Relaxed structures: SrTiO3

In SrTiO3, one Sr atom in 8 was replaced by Na, Sc or Lu. All runs used one cell of 40 atoms, in which the atoms and the lattice relaxed.

Na substituting for Sr in SrTiO3 (I4/mcm), 1 in 8, spin-polarized, relaxed in PBEsol:
{"group": "I-4m2", "cell": {"a": 7.77, "c": 15.555}, "sites": [["Na", "2b", 0, 0, 0.5], ["O", "8g", 0.2462, 0.2462, 0], ["O", "8h", 0.2499, 0.2501, 0.25], ["O", "8i", 0, 0.2387, 0.8744], ["O", "8i", 0, 0.2423, 0.3739], ["O", "8i", 0, 0.2601, 0.1255], ["O", "8i", 0, 0.2639, 0.6262], ["Sr", "2a", 0, 0, 0], ["Sr", "2c", 0, 0.5, 0.25], ["Sr", "2d", 0, 0.5, 0.75], ["Sr", "4e", 0, 0, 0.2497], ["Sr", "4f", 0, 0.5, 0.0002], ["Ti", "16j", 0.2484, 0.2485, 0.6242]]}

Sc substituting for Sr in SrTiO3 (I4/mcm), 1 in 8, spin-polarized, relaxed in PBEsol:
{"group": "I-4m2", "cell": {"a": 7.717, "c": 15.554}, "sites": [["O", "8g", 0.2413, 0.2413, 0], ["O", "8h", 0.2399, 0.2601, 0.25], ["O", "8i", 0, 0.1896, 0.3948], ["O", "8i", 0, 0.2149, 0.8721], ["O", "8i", 0, 0.2869, 0.6268], ["O", "8i", 0, 0.2931, 0.1246], ["Sc", "2b", 0, 0, 0.5], ["Sr", "2a", 0, 0, 0], ["Sr", "2c", 0, 0.5, 0.25], ["Sr", "2d", 0, 0.5, 0.75], ["Sr", "4e", 0, 0, 0.2543], ["Sr", "4f", 0, 0.5, 0.5006], ["Ti", "16j", 0.2486, 0.2494, 0.8763]]}

Sc substituting for Sr in SrTiO3 (I4/mcm), 1 in 8, spin-polarized, relaxed in r2SCAN:
{"group": "I-4m2", "cell": {"a": 7.756, "c": 15.61}, "sites": [["O", "8g", 0.2421, 0.2421, 0], ["O", "8h", 0.2404, 0.2596, 0.25], ["O", "8i", 0, 0.1914, 0.3944], ["O", "8i", 0, 0.2173, 0.8723], ["O", "8i", 0, 0.285, 0.6265], ["O", "8i", 0, 0.2906, 0.1245], ["Sc", "2b", 0, 0, 0.5], ["Sr", "2a", 0, 0, 0], ["Sr", "2c", 0, 0.5, 0.25], ["Sr", "2d", 0, 0.5, 0.75], ["Sr", "4e", 0, 0, 0.2539], ["Sr", "4f", 0, 0.5, 0.5006], ["Ti", "16j", 0.2485, 0.2496, 0.8764]]}

Lu substituting for Sr in SrTiO3 (I4/mcm), 1 in 8, spin-polarized, relaxed in PBEsol:
{"group": "I-4m2", "cell": {"a": 7.707, "c": 15.656}, "sites": [["Lu", "2b", 0, 0, 0.5], ["O", "8g", 0.2353, 0.2353, 0.5], ["O", "8h", 0.243, 0.257, 0.25], ["O", "8i", 0, 0.1959, 0.3812], ["O", "8i", 0, 0.2174, 0.8784], ["O", "8i", 0, 0.2873, 0.1214], ["O", "8i", 0, 0.2874, 0.6292], ["Sr", "2a", 0, 0, 0], ["Sr", "2c", 0, 0.5, 0.25], ["Sr", "2d", 0, 0.5, 0.75], ["Sr", "4e", 0, 0, 0.2491], ["Sr", "4f", 0, 0.5, 0.5026], ["Ti", "16j", 0.2481, 0.2486, 0.6247]]}

Lu substituting for Sr in SrTiO3 (I4/mcm), 1 in 8, spin-polarized, relaxed in r2SCAN:
{"group": "I-4m2", "cell": {"a": 7.746, "c": 15.712}, "sites": [["Lu", "2b", 0, 0, 0.5], ["O", "8g", 0.2351, 0.2351, 0.5], ["O", "8h", 0.2433, 0.2567, 0.25], ["O", "8i", 0, 0.1986, 0.3811], ["O", "8i", 0, 0.2201, 0.8784], ["O", "8i", 0, 0.2846, 0.629], ["O", "8i", 0, 0.2847, 0.1214], ["Sr", "2a", 0, 0, 0], ["Sr", "2c", 0, 0.5, 0.25], ["Sr", "2d", 0, 0.5, 0.75], ["Sr", "4e", 0, 0, 0.249], ["Sr", "4f", 0, 0.5, 0.5025], ["Ti", "16j", 0.2479, 0.2486, 0.6247]]}
